Relaxed structures: Mo4ReS5Se5

In Mo4ReS5Se5, one Se atom in 10 (site 4 of 5) was replaced by Cl or As. All runs used one cell of 30 atoms, in which the atoms and the lattice relaxed.

Mo4ReS5Se5 (P1), spin-polarized, relaxed in r2SCAN+D3(BJ):
30
Lattice="0.0005 -6.5198 0 6.3791 -1.6304 0.0213 1.9299 1.6298 13.8249" pbc="T T T"
Se 1.871 -6.52 1.552
Se 1.871 -3.26 1.552
S 5.087 -4.89 2.016
S 5.087 -1.631 2.016
Mo 6.702 -6.52 2.73
Mo 6.702 -3.26 2.73
Se 2.235 -4.89 4.353
Se 2.235 -1.63 4.353
Se 5.336 -6.521 4.856
Se 5.336 -3.261 4.856
Mo 7.119 -4.89 5.58
Mo 7.119 -1.631 5.58
Se 2.688 -3.26 7.165
Se 2.688 0 7.165
S 5.903 -4.891 7.652
S 5.902 -1.631 7.652
Mo 7.529 -6.52 8.353
Mo 7.529 -3.26 8.353
Se 3.079 -4.89 9.964
Se 3.078 -1.63 9.964
S 6.269 -6.52 10.398
S 6.268 -3.261 10.398
Mo 7.89 -4.89 11.124
Mo 7.89 -1.63 11.124
S 3.254 -3.26 12.733
S 3.254 0 12.733
S 6.614 -4.891 13.155
S 6.614 -1.631 13.155
Re 8.24 -3.26 13.799
Re 8.24 -0.001 13.799

Mo4ReS5Se5 (P1), spin-polarized, relaxed in rVV10:
30
Lattice="0.0009 -6.6206 -0.0002 6.4139 -1.656 0.0257 1.9493 1.6554 14.0416" pbc="T T T"
Se 1.913 -6.62 1.572
Se 1.912 -3.31 1.572
S 5.094 -4.966 2.051
S 5.093 -1.656 2.051
Mo 6.735 -6.621 2.761
Mo 6.735 -3.311 2.761
Se 2.265 -4.965 4.418
Se 2.264 -1.655 4.418
Se 5.348 -6.622 4.933
Se 5.348 -3.311 4.933
Mo 7.161 -4.966 5.679
Mo 7.16 -1.656 5.679
Se 2.735 -3.31 7.281
Se 2.734 0 7.281
S 5.926 -4.966 7.778
S 5.926 -1.656 7.778
Mo 7.575 -6.621 8.491
Mo 7.575 -3.311 8.491
Se 3.128 -4.965 10.123
Se 3.127 -1.655 10.123
S 6.294 -6.622 10.564
S 6.293 -3.311 10.565
Mo 7.936 -4.966 11.3
Mo 7.936 -1.656 11.3
S 3.287 -3.31 12.934
S 3.287 0 12.935
S 6.642 -4.966 13.363
S 6.642 -1.656 13.363
Re 8.291 -3.311 14.028
Re 8.29 -0.001 14.028

Mo4ReS5Se5 (started in P1), spin-polarized, relaxed in HSE06+D3(BJ):
{"group": "Cm", "cell": {"a": 12.285, "b": 3.192, "c": 14.134, "beta": 107.21}, "sites": [["Mo", "2a", 0.1014, 0.5, 0.1967], ["Mo", "2a", 0.2003, 0, 0.3972], ["Mo", "2a", 0.3022, 0.5, 0.5983], ["Mo", "2a", 0.4067, 0, 0.8042], ["Re", "2a", 0.0067, 0, 0.0035], ["S", "2a", 0.0559, 0, 0.8542], ["S", "2a", 0.1554, 0.5, 0.0491], ["S", "2a", 0.2515, 0, 0.248], ["S", "2a", 0.35, 0.5, 0.4473], ["S", "2a", 0.4182, 0, 0.0802], ["Se", "2a", 0.0028, 0, 0.2805], ["Se", "2a", 0.1042, 0.5, 0.4827], ["Se", "2a", 0.2104, 0, 0.6866], ["Se", "2a", 0.3085, 0.5, 0.8881], ["Se", "2a", 0.4647, 0, 0.6494]]}

Cl substituting for Se (site 4 of 5) in Mo4ReS5Se5 (P1), 1 in 10, spin-polarized, relaxed in r2SCAN+D3(BJ):
30
Lattice="0.0066 -6.5011 -0.0011 6.3897 -1.6318 0.0217 1.9326 1.6258 13.8282" pbc="T T T"
Se 1.824 -6.529 1.526
Se 1.818 -3.22 1.52
S 5.137 -4.855 1.965
S 5.14 -1.665 1.965
Mo 6.711 -6.505 2.711
Mo 6.732 -3.262 2.88
Se 2.227 -4.869 4.336
Se 2.289 -1.63 4.409
Se 5.363 -6.511 4.852
Se 5.321 -3.257 4.939
Mo 7.143 -4.872 5.623
Mo 7.134 -1.643 5.589
Se 2.705 -3.254 7.197
Cl 2.628 0.009 7.176
S 5.927 -4.891 7.705
S 5.922 -1.624 7.663
Mo 7.556 -6.513 8.373
Mo 7.547 -3.251 8.363
Se 3.098 -4.891 9.977
Se 3.091 -1.605 9.967
S 6.291 -6.509 10.398
S 6.288 -3.257 10.391
Mo 7.905 -1.632 11.133
Mo 7.924 -4.881 11.15
S 3.395 -3.24 12.63
S 3.199 -0.001 12.812
S 6.485 -4.888 13.079
S 6.7 -1.63 13.209
Re 8.249 -6.325 13.681
Re 8.237 -3.438 13.683

Cl substituting for Se (site 4 of 5) in Mo4ReS5Se5 (P1), 1 in 10, spin-polarized, relaxed in HSE06+D3(BJ):
30
Lattice="0.0052 -6.4113 -0.0004 6.1387 -1.6081 0.035 1.8865 1.6022 13.5633" pbc="T T T"
Se 1.803 -6.437 1.494
Se 1.799 -3.177 1.49
S 4.886 -4.787 1.947
S 4.894 -1.64 1.941
Mo 6.45 -6.413 2.68
Mo 6.473 -3.217 2.846
Se 2.217 -4.804 4.244
Se 2.277 -1.607 4.32
Se 5.111 -6.418 4.783
Se 5.072 -3.212 4.87
Mo 6.884 -4.808 5.527
Mo 6.874 -1.615 5.501
Se 2.673 -3.211 7.064
Cl 2.567 0.007 7.055
S 5.645 -1.599 7.533
S 5.654 -4.825 7.567
Mo 7.274 -6.422 8.226
Mo 7.266 -3.206 8.214
Se 3.054 -4.826 9.787
Se 3.047 -1.581 9.774
S 6.004 -3.208 10.208
S 6.002 -0.009 10.22
Mo 7.632 -4.811 10.942
Mo 7.618 -1.61 10.937
S 3.355 -3.192 12.374
S 3.151 -0.007 12.579
S 6.187 -4.824 12.832
S 6.42 -1.607 12.983
Re 7.951 -6.231 13.411
Re 7.935 -3.399 13.42

As substituting for Se (site 4 of 5) in Mo4ReS5Se5 (P1), 1 in 10, spin-polarized, relaxed in r2SCAN+D3(BJ):
30
Lattice="0.0021 -6.4958 -0.0005 6.4029 -1.626 0.0252 1.946 1.6243 13.7933" pbc="T T T"
Se 1.877 -6.492 1.56
Se 1.879 -3.249 1.565
S 5.119 -4.877 2.019
S 5.117 -1.623 2.019
Mo 6.737 -6.499 2.743
Mo 6.731 -3.248 2.727
Se 2.247 -4.882 4.364
Se 2.24 -1.613 4.357
Se 5.348 -3.254 4.843
Se 5.343 -6.494 4.852
Mo 7.137 -4.877 5.553
Mo 7.131 -1.623 5.575
Se 2.684 -3.248 7.135
As 2.727 0.001 7.135
S 5.92 -4.872 7.618
S 5.915 -1.628 7.642
Mo 7.545 -6.504 8.33
Mo 7.547 -3.244 8.331
Se 3.086 -4.869 9.91
Se 3.086 -1.626 9.913
S 6.308 -6.495 10.389
S 6.307 -3.253 10.391
Mo 7.933 -4.874 11.109
Mo 7.938 -1.626 11.112
S 3.329 0.003 12.648
S 3.25 -3.248 12.744
S 6.611 -1.628 13.103
S 6.712 -4.873 13.175
Re 8.298 -3.156 13.771
Re 8.293 -0.095 13.77

As substituting for Se (site 4 of 5) in Mo4ReS5Se5 (P1), 1 in 10, spin-polarized, relaxed in rVV10:
30
Lattice="0 -6.5942 -0.0001 6.4411 -1.6486 0.0348 1.9778 1.6488 14.0138" pbc="T T T"
Se 1.911 -6.592 1.582
Se 1.915 -3.299 1.587
S 5.136 -4.948 2.059
S 5.134 -1.646 2.06
Mo 6.774 -6.595 2.79
Mo 6.771 -3.295 2.777
Se 2.282 -4.956 4.43
Se 2.278 -1.638 4.424
Se 5.359 -6.591 4.939
Se 5.365 -3.301 4.93
Mo 7.186 -4.948 5.652
Mo 7.181 -1.646 5.676
Se 2.731 -3.297 7.25
As 2.782 0 7.252
S 5.954 -4.944 7.75
S 5.95 -1.651 7.774
Mo 7.599 -6.602 8.475
Mo 7.603 -3.29 8.476
Se 3.139 -4.944 10.072
Se 3.14 -1.651 10.074
S 6.346 -6.592 10.566
S 6.345 -3.3 10.567
Mo 7.991 -4.946 11.297
Mo 7.998 -1.649 11.305
S 3.384 0.002 12.849
S 3.296 -3.298 12.947
S 6.642 -1.65 13.322
S 6.749 -4.944 13.394
Re 8.362 -3.196 13.998
Re 8.357 -0.1 13.998

As substituting for Se (site 4 of 5) in Mo4ReS5Se5 (P1), 1 in 10, spin-polarized, relaxed in HSE06+D3(BJ):
30
Lattice="0.0026 -6.3759 -0.0006 6.1422 -1.5966 0.0433 1.9067 1.5945 13.5327" pbc="T T T"
Se 1.867 -6.373 1.534
Se 1.869 -3.188 1.539
S 4.852 -4.788 2.009
S 4.849 -1.595 2.009
Mo 6.466 -6.38 2.711
Mo 6.461 -3.189 2.7
Se 2.23 -4.791 4.276
Se 2.225 -1.584 4.272
Se 5.077 -6.376 4.786
Se 5.082 -3.195 4.779
Mo 6.86 -4.787 5.469
Mo 6.854 -1.594 5.487
Se 2.658 -3.188 6.999
As 2.706 0.001 6.998
S 5.638 -4.783 7.498
S 5.635 -1.599 7.519
Mo 7.259 -6.383 8.192
Mo 7.262 -3.186 8.194
Se 3.057 -4.779 9.713
Se 3.057 -1.595 9.717
S 6.019 -3.195 10.217
S 6.019 0.001 10.216
Mo 7.646 -4.784 10.913
Mo 7.649 -1.597 10.915
S 3.3 0.005 12.399
S 3.219 -3.189 12.498
S 6.418 -4.782 12.94
S 6.313 -1.6 12.866
Re 7.999 -3.095 13.527
Re 7.992 -0.097 13.526
